Relaxed structures: TaCuAl

Hydrostatic pressure was applied to TaCuAl. The atoms and the lattice relaxed at each pressure.

TaCuAl (Amm2), at 2 GPa, relaxed in r2SCAN:
{"group": "Amm2", "cell": {"a": 8.001, "b": 5.014, "c": 8.494}, "sites": [["Al", "4c", 0.2628, 0, 0.0054], ["Al", "4d", 0, 0.242, 0.4071], ["Cu", "2a", 0, 0, 0.1619], ["Cu", "2b", 0.5, 0, 0.8299], ["Cu", "4e", 0.5, 0.2397, 0.5896], ["Ta", "4c", 0.1888, 0, 0.6646], ["Ta", "4c", 0.3168, 0, 0.3374]]}

TaCuAl (Amm2), at 2 GPa, relaxed in PBEsol:
{"group": "Amm2", "cell": {"a": 7.966, "b": 4.999, "c": 8.464}, "sites": [["Al", "4c", 0.263, 0, 0.0057], ["Al", "4d", 0, 0.242, 0.4067], ["Cu", "2a", 0, 0, 0.1618], ["Cu", "2b", 0.5, 0, 0.8299], ["Cu", "4e", 0.5, 0.2393, 0.5897], ["Ta", "4c", 0.1895, 0, 0.6644], ["Ta", "4c", 0.3175, 0, 0.3376]]}

TaCuAl (Amm2), at 4 GPa, relaxed in r2SCAN:
{"group": "Amm2", "cell": {"a": 7.974, "b": 4.996, "c": 8.467}, "sites": [["Al", "4c", 0.2627, 0, 0.0053], ["Al", "4d", 0, 0.242, 0.4072], ["Cu", "2a", 0, 0, 0.162], ["Cu", "2b", 0.5, 0, 0.8299], ["Cu", "4e", 0.5, 0.2398, 0.5896], ["Ta", "4c", 0.1888, 0, 0.6647], ["Ta", "4c", 0.3168, 0, 0.3373]]}

TaCuAl (Amm2), at 4 GPa, relaxed in PBEsol:
{"group": "Amm2", "cell": {"a": 7.939, "b": 4.981, "c": 8.436}, "sites": [["Al", "4c", 0.2629, 0, 0.0056], ["Al", "4d", 0, 0.242, 0.4068], ["Cu", "2a", 0, 0, 0.1619], ["Cu", "2b", 0.5, 0, 0.8299], ["Cu", "4e", 0.5, 0.2394, 0.5896], ["Ta", "4c", 0.1894, 0, 0.6645], ["Ta", "4c", 0.3174, 0, 0.3375]]}

TaCuAl (Amm2), at 6 GPa, relaxed in r2SCAN:
{"group": "Amm2", "cell": {"a": 7.949, "b": 4.979, "c": 8.44}, "sites": [["Al", "4c", 0.2626, 0, 0.0052], ["Al", "4d", 0, 0.242, 0.4073], ["Cu", "2a", 0, 0, 0.1621], ["Cu", "2b", 0.5, 0, 0.8299], ["Cu", "4e", 0.5, 0.2399, 0.5895], ["Ta", "4c", 0.1888, 0, 0.6647], ["Ta", "4c", 0.3167, 0, 0.3372]]}

TaCuAl (Amm2), at 6 GPa, relaxed in PBEsol:
{"group": "Amm2", "cell": {"a": 7.913, "b": 4.964, "c": 8.41}, "sites": [["Al", "4c", 0.2627, 0, 0.0056], ["Al", "4d", 0, 0.242, 0.407], ["Cu", "2a", 0, 0, 0.1619], ["Cu", "2b", 0.5, 0, 0.8299], ["Cu", "4e", 0.5, 0.2396, 0.5896], ["Ta", "4c", 0.1894, 0, 0.6646], ["Ta", "4c", 0.3174, 0, 0.3374]]}
